Relaxed structures: Sc3NbO

In Sc3NbO, one Nb atom in 7 was replaced by Sn, Ta or Bi. All runs used one cell of 35 atoms, in which the atoms and the lattice relaxed.

Sc3NbO (R-3m), relaxed in r2SCAN:
{"group": "R-3m", "cell": {"a": 6.259, "c": 7.664}, "sites": [["Nb", "3a", 0, 0, 0], ["O", "3b", 0, 0, 0.5], ["Sc", "9e", 0, 0.5, 0]]}

Sc3NbO (R-3m), relaxed in PBEsol:
{"group": "R-3m", "cell": {"a": 6.188, "c": 7.575}, "sites": [["Nb", "3a", 0, 0, 0], ["O", "3b", 0, 0, 0.5], ["Sc", "9e", 0, 0.5, 0]]}

Sc3NbO (R-3m), relaxed in r2SCAN+D3(BJ)-ATM:
{"group": "R-3m", "cell": {"a": 6.235, "c": 7.635}, "sites": [["Nb", "3a", 0, 0, 0], ["O", "3b", 0, 0, 0.5], ["Sc", "9e", 0, 0.5, 0]]}

Sc3NbO (R-3m), relaxed in HSE06:
{"group": "R-3m", "cell": {"a": 6.267, "c": 7.677}, "sites": [["Nb", "3a", 0, 0, 0], ["O", "3b", 0, 0, 0.5], ["Sc", "9e", 0, 0.5, 0]]}

Sn substituting for Nb in Sc3NbO (R-3m), 1 in 7, relaxed in r2SCAN:
{"group": "R-3", "cell": {"a": 16.598, "c": 7.69}, "sites": [["Nb", "18f", 0.048, 0.2409, 0.6601], ["O", "3b", 0, 0, 0.5], ["O", "18f", 0.0465, 0.2333, 0.1625], ["Sc", "9e", 0, 0.5, 0], ["Sc", "18f", 0.0239, 0.1209, 0.3391], ["Sc", "18f", 0.024, 0.619, 0.3337], ["Sc", "18f", 0.0726, 0.8548, 0.0003], ["Sn", "3a", 0, 0, 0]]}

Sn substituting for Nb in Sc3NbO (R-3m), 1 in 7, relaxed in PBEsol:
{"group": "R-3", "cell": {"a": 16.41, "c": 7.601}, "sites": [["Nb", "18f", 0.0481, 0.2409, 0.6604], ["O", "3b", 0, 0, 0.5], ["O", "18f", 0.0468, 0.2343, 0.1634], ["Sc", "9e", 0, 0.5, 0], ["Sc", "18f", 0.0242, 0.6195, 0.3325], ["Sc", "18f", 0.0242, 0.1209, 0.3388], ["Sc", "18f", 0.0729, 0.8548, 0.9995], ["Sn", "3a", 0, 0, 0]]}

Sn substituting for Nb in Sc3NbO (R-3m), 1 in 7, relaxed in r2SCAN+D3(BJ)-ATM:
{"group": "R-3", "cell": {"a": 16.533, "c": 7.66}, "sites": [["Nb", "18f", 0.048, 0.2408, 0.6604], ["O", "3b", 0, 0, 0.5], ["O", "18f", 0.0466, 0.2336, 0.1627], ["Sc", "9e", 0, 0.5, 0], ["Sc", "18f", 0.0241, 0.1209, 0.339], ["Sc", "18f", 0.0241, 0.6191, 0.3334], ["Sc", "18f", 0.0726, 0.8548, 0.0001], ["Sn", "3a", 0, 0, 0]]}

Sn substituting for Nb in Sc3NbO (R-3m), 1 in 7, relaxed in HSE06:
{"group": "R-3", "cell": {"a": 16.609, "c": 7.701}, "sites": [["Nb", "18f", 0.0479, 0.2409, 0.6594], ["O", "3b", 0, 0, 0.5], ["O", "18f", 0.0461, 0.2318, 0.161], ["Sc", "9e", 0, 0.5, 0], ["Sc", "18f", 0.0239, 0.121, 0.3398], ["Sc", "18f", 0.0243, 0.6187, 0.3336], ["Sc", "18f", 0.0725, 0.8548, 0.0008], ["Sn", "3a", 0, 0, 0]]}

Ta substituting for Nb in Sc3NbO (R-3m), 1 in 7, relaxed in r2SCAN:
{"group": "R-3", "cell": {"a": 16.559, "c": 7.661}, "sites": [["Nb", "18f", 0.0477, 0.2387, 0.6656], ["O", "3b", 0, 0, 0.5], ["O", "18f", 0.0476, 0.238, 0.1665], ["Sc", "9e", 0, 0.5, 0], ["Sc", "18f", 0.0234, 0.1186, 0.3327], ["Sc", "18f", 0.0234, 0.6184, 0.3351], ["Sc", "18f", 0.0708, 0.8577, 0.0008], ["Ta", "3a", 0, 0, 0]]}

Ta substituting for Nb in Sc3NbO (R-3m), 1 in 7, relaxed in PBEsol:
{"group": "R-3", "cell": {"a": 16.371, "c": 7.574}, "sites": [["Nb", "18f", 0.0477, 0.2385, 0.6659], ["O", "3b", 0, 0, 0.5], ["O", "18f", 0.0476, 0.2381, 0.1666], ["Sc", "9e", 0, 0.5, 0], ["Sc", "18f", 0.0235, 0.1187, 0.3328], ["Sc", "18f", 0.0236, 0.6186, 0.3345], ["Sc", "18f", 0.071, 0.8576, 0.0005], ["Ta", "3a", 0, 0, 0]]}

Ta substituting for Nb in Sc3NbO (R-3m), 1 in 7, relaxed in r2SCAN+D3(BJ)-ATM:
{"group": "R-3", "cell": {"a": 16.494, "c": 7.633}, "sites": [["Nb", "18f", 0.0477, 0.2387, 0.6657], ["O", "3b", 0, 0, 0.5], ["O", "18f", 0.0476, 0.238, 0.1666], ["Sc", "9e", 0, 0.5, 0], ["Sc", "18f", 0.0234, 0.1186, 0.3328], ["Sc", "18f", 0.0235, 0.6184, 0.3349], ["Sc", "18f", 0.0708, 0.8577, 0.0007], ["Ta", "3a", 0, 0, 0]]}

Ta substituting for Nb in Sc3NbO (R-3m), 1 in 7, relaxed in HSE06:
{"group": "R-3", "cell": {"a": 16.582, "c": 7.672}, "sites": [["Nb", "18f", 0.0478, 0.2387, 0.6657], ["O", "3b", 0, 0, 0.5], ["O", "18f", 0.0477, 0.2381, 0.1666], ["Sc", "9e", 0, 0.5, 0], ["Sc", "18f", 0.0231, 0.6179, 0.3367], ["Sc", "18f", 0.0231, 0.1187, 0.333], ["Sc", "18f", 0.0705, 0.8578, 0.0013], ["Ta", "3a", 0, 0, 0]]}

Bi substituting for Nb in Sc3NbO (R-3m), 1 in 7, relaxed in r2SCAN:
{"group": "R-3", "cell": {"a": 16.627, "c": 7.708}, "sites": [["Bi", "3a", 0, 0, 0], ["Nb", "18f", 0.048, 0.241, 0.6598], ["O", "3b", 0, 0, 0.5], ["O", "18f", 0.0465, 0.233, 0.162], ["Sc", "9e", 0, 0.5, 0], ["Sc", "18f", 0.0244, 0.1221, 0.3415], ["Sc", "18f", 0.0244, 0.6195, 0.3325], ["Sc", "18f", 0.0735, 0.8536, 0.9996]]}

Bi substituting for Nb in Sc3NbO (R-3m), 1 in 7, relaxed in PBEsol:
{"group": "R-3", "cell": {"a": 16.437, "c": 7.62}, "sites": [["Bi", "3a", 0, 0, 0], ["Nb", "18f", 0.048, 0.2409, 0.6603], ["O", "3b", 0, 0, 0.5], ["O", "18f", 0.0468, 0.2342, 0.1631], ["Sc", "9e", 0, 0.5, 0], ["Sc", "18f", 0.0246, 0.6201, 0.3309], ["Sc", "18f", 0.0247, 0.1221, 0.3412], ["Sc", "18f", 0.0739, 0.8535, 0.9987]]}

Bi substituting for Nb in Sc3NbO (R-3m), 1 in 7, relaxed in r2SCAN+D3(BJ)-ATM:
{"group": "R-3", "cell": {"a": 16.561, "c": 7.678}, "sites": [["Bi", "3a", 0, 0, 0], ["Nb", "18f", 0.048, 0.2409, 0.6601], ["O", "3b", 0, 0, 0.5], ["O", "18f", 0.0466, 0.2333, 0.1622], ["Sc", "9e", 0, 0.5, 0], ["Sc", "18f", 0.0245, 0.6196, 0.332], ["Sc", "18f", 0.0246, 0.1221, 0.3414], ["Sc", "18f", 0.0736, 0.8536, 0.9994]]}

Bi substituting for Nb in Sc3NbO (R-3m), 1 in 7, relaxed in HSE06:
{"group": "R-3", "cell": {"a": 16.641, "c": 7.717}, "sites": [["Bi", "3a", 0, 0, 0], ["Nb", "18f", 0.0479, 0.2412, 0.6587], ["O", "3b", 0, 0, 0.5], ["O", "18f", 0.0459, 0.2312, 0.1602], ["Sc", "9e", 0, 0.5, 0], ["Sc", "18f", 0.0243, 0.1221, 0.3422], ["Sc", "18f", 0.0247, 0.6192, 0.3327], ["Sc", "18f", 0.0733, 0.8537, 0.0004]]}
